Relaxed structures: BeS

A uniaxial stress strained BeS along [111]. Positive strain is tensile. The atoms and the rest of the lattice relaxed, so that the only stress is the imposed one.

BeS (F-43m), relaxed in PBEsol (GPAW):
{"group": "F-43m", "cell": {"a": 4.851}, "sites": [["Be", "4a", 0, 0, 0], ["S", "4d", 0.25, 0.25, 0.75]]}

BeS (F-43m), +0.8% uniaxial strain along [111], relaxed in PBEsol (GPAW):
{"group": "R3m", "cell": {"a": 3.425, "c": 8.469}, "sites": [["Be", "3a", 0, 0, 0.9996], ["S", "3a", 0, 0, 0.7504]]}

BeS (F-43m), +0.8% uniaxial strain along [111], relaxed in LDA (VASP):
{"group": "R3m", "cell": {"a": 3.393, "c": 8.388}, "sites": [["Be", "3a", 0, 0, 0.9996], ["S", "3a", 0, 0, 0.7504]]}

BeS (F-43m), +0.8% uniaxial strain along [111], relaxed in r2SCAN (VASP):
{"group": "R3m", "cell": {"a": 3.442, "c": 8.508}, "sites": [["Be", "3a", 0, 0, 0.0003], ["S", "3a", 0, 0, 0.2497]]}

BeS (F-43m), +1.6% uniaxial strain along [111], relaxed in PBEsol (GPAW):
{"group": "R3m", "cell": {"a": 3.421, "c": 8.536}, "sites": [["Be", "3a", 0, 0, 0.9993], ["S", "3a", 0, 0, 0.7507]]}

BeS (F-43m), +1.6% uniaxial strain along [111], relaxed in LDA (VASP):
{"group": "R3m", "cell": {"a": 3.389, "c": 8.455}, "sites": [["Be", "3a", 0, 0, 0.9993], ["S", "3a", 0, 0, 0.7507]]}

BeS (F-43m), +1.6% uniaxial strain along [111], relaxed in r2SCAN (VASP):
{"group": "R3m", "cell": {"a": 3.438, "c": 8.576}, "sites": [["Be", "3a", 0, 0, 0.9995], ["S", "3a", 0, 0, 0.7505]]}

BeS (F-43m), +2.4% uniaxial strain along [111], relaxed in PBEsol (GPAW):
{"group": "R3m", "cell": {"a": 3.417, "c": 8.603}, "sites": [["Be", "3a", 0, 0, 0.001], ["S", "3a", 0, 0, 0.249]]}

BeS (F-43m), +2.4% uniaxial strain along [111], relaxed in LDA (VASP):
{"group": "R3m", "cell": {"a": 3.385, "c": 8.522}, "sites": [["Be", "3a", 0, 0, 0.999], ["S", "3a", 0, 0, 0.751]]}

BeS (F-43m), +2.4% uniaxial strain along [111], relaxed in r2SCAN (VASP):
{"group": "R3m", "cell": {"a": 3.434, "c": 8.644}, "sites": [["Be", "3a", 0, 0, 0.9993], ["S", "3a", 0, 0, 0.7507]]}

BeS (F-43m), +2.4% uniaxial strain along [111], other dimensions held, relaxed in PBEsol (GPAW):
{"group": "R3m", "cell": {"a": 3.43, "c": 8.603}, "sites": [["Be", "3a", 0, 0, 0.9992], ["S", "3a", 0, 0, 0.7508]]}

BeS (F-43m), +2.4% uniaxial strain along [111], other dimensions held, relaxed in LDA (VASP):
{"group": "R3m", "cell": {"a": 3.397, "c": 8.522}, "sites": [["Be", "3a", 0, 0, 0.9992], ["S", "3a", 0, 0, 0.7508]]}

BeS (F-43m), +2.4% uniaxial strain along [111], other dimensions held, relaxed in r2SCAN (VASP):
{"group": "R3m", "cell": {"a": 3.446, "c": 8.644}, "sites": [["Be", "3a", 0, 0, 0.9994], ["S", "3a", 0, 0, 0.7506]]}
